Orthorhombic AlGa5As2Sb4 from first principles

AlGa5As2Sb4 was derived from In3AsSb2 (I-4m2; itself made from InSb by substitution) by replacing In by Ga, then replacing 16.7% of the Ga by Al in an ordered pattern.

Method
The geometry is from LDA (GPAW, 550 eV cutoff) under symmetry constraints. Values from the machine-learned potential PET-OMat-S follow a separate relaxation.

Computing times, on virtual CPUs of a shared server
Method | k-points | One run
LDA (GPAW) | 5×5×5 | 4 min on 4 CPUs
PET-OMat-S | n/a | under 1 s on 1 CPU
One run is the wall time to compute the 12-atom cell from scratch, at fixed geometry with those k-points, plus any analysis of its bands, orbitals and charges, which differs between methods.

Structure
data_AlGa5As2Sb4
_symmetry_space_group_name_H-M 'C222'
_symmetry_Int_Tables_number 21
_cell_length_a 5.919
_cell_length_b 17.758
_cell_length_c 5.919
_cell_angle_alpha 90
_cell_angle_beta 90
_cell_angle_gamma 90
loop_
_atom_site_label
_atom_site_fract_x
_atom_site_fract_y
_atom_site_fract_z
As1 0.25 0.25 0.2491
Al1 0 0 0
Ga1 0 0.5 0.5
Ga2 0 0.3261 0
Ga3 0 0.1742 0.5
Sb1 0.2509 0.0874 0.7489

Al has 4 Sb at 2.61 Å.

Stability
At 0 K, PET-OMat-S finds no imaginary vibration in a supercell of 48 atoms. Its LDA energy of mixing from Ga3AsSb2 and Al3AsSb2 in the I-4m2 structure is +10 meV/atom.

Properties
Band gap (eV): LDA gives 0.23
Formation energy (eV/atom): LDA gives −0.177, PET-OMat-S gives −0.183
Volume per atom (Å³): LDA gives 25.92, PET-OMat-S gives 27.95
Bulk modulus (GPa): PET-OMat-S gives 48

The LDA gap is so narrow that the bands may be crossed or inverted.